La2ScAg (P4mm)

The starting structure is a calculated one from the Alexandria database (agm003167674).

Method
Our DFT code relaxed the cell in r2SCAN, with our DFT code's soft PAW datasets, plane waves to 500 eV, Gaussian smearing of 0.1 eV. A copy was also relaxed with PBEsol (our DFT code).

Computing times, on virtual CPUs of a shared Intel Xeon server
Method | k-points | One run
r2SCAN (our DFT code) | 11×11×5 | 1.7 min on 1 CPU
PBEsol (our DFT code) | 11×11×5 | 71 s on 1 CPU
r2SCAN+SOC (our DFT code) | 11×11×5 | 3.6 min on 1 CPU
HSE06 (our DFT code) | 9×9×4 | 1.7 min on 4 CPUs
RPA@r2SCAN (VASP) | n/a | not given
One run is the wall time to compute the 4-atom cell from scratch, at fixed geometry with those k-points, plus any analysis of its bands, orbitals and charges, which differs between methods. The RPA's time for a cell covers about twenty starts of its program, on the primitive cell and several k-meshes, which count as one run.

The plasma energy is the unscreened one, from the bands' slopes on the Fermi surface, which was sampled on a fine grid of its own, and not on the k-mesh. It is not the plasmon's energy, which is shifted by transitions between bands. Among metals that have been measured, Drude fits to optical data mostly come within 10% of such values for simple and noble metals. They are up to about 40% lower for transition metals and their compounds, and lower still for strongly correlated ones. The mean over directions is a root mean square. The product ρλ of resistivity and mean free path follows from the Fermi surface alone, which was sampled on a fine grid of its own, and not on the k-mesh. It assumes one mean free path λ for all electrons, and gives neither ρ nor λ by itself. The smaller it is, the less resistivity a thin film's or wire's surfaces add. As a guide to real films it is rough: among metals that have been measured, fits to resistivity against thickness match it for some, and are larger for most, at times tenfold. The mean over directions is a harmonic one, and can be far from the value in any one direction: here the values in the basal plane and along c differ by a factor of up to 1.6.

Properties
Formation energy (eV/atom): r2SCAN gives −0.089, PBEsol gives −0.098
Volume per atom (Å³): r2SCAN gives 28.71, PBEsol gives 26.70
Drude plasma energy (mean over directions), in eV: r2SCAN gives 3.72, PBEsol gives 3.79
Resistivity times mean free path, ρλ (mean over directions), in 10⁻¹⁶ Ω m²: r2SCAN gives 12.4, PBEsol gives 11.2

It has no band gap in r2SCAN, and the states at the Fermi level are mainly La d and Sc d. It has none in HSE06 either.

Stability
At 0 K, PBEsol finds an imaginary vibration in a supercell of 128 atoms, which may only come from too few k-points. The RPA's numerical error is about 5 meV per atom in a crystal with a clear gap and 15 in one without, or at times three times that, so it doesn't resolve smaller differences. In RPA@r2SCAN (VASP), at the r2SCAN geometry, this crystal's formation energy from the elements is −0.062 eV/atom.

Structure
The crystal is tetragonal (P4mm). Its primitive cell in extended XYZ format, in Å:
4
Lattice="3.5913 0 0 0 3.5913 0 0 0 8.9055" pbc="T T T"
Sc 0 0 5.286
Ag 1.796 1.796 6.681
La 0 0 8.882
La 1.796 1.796 2.794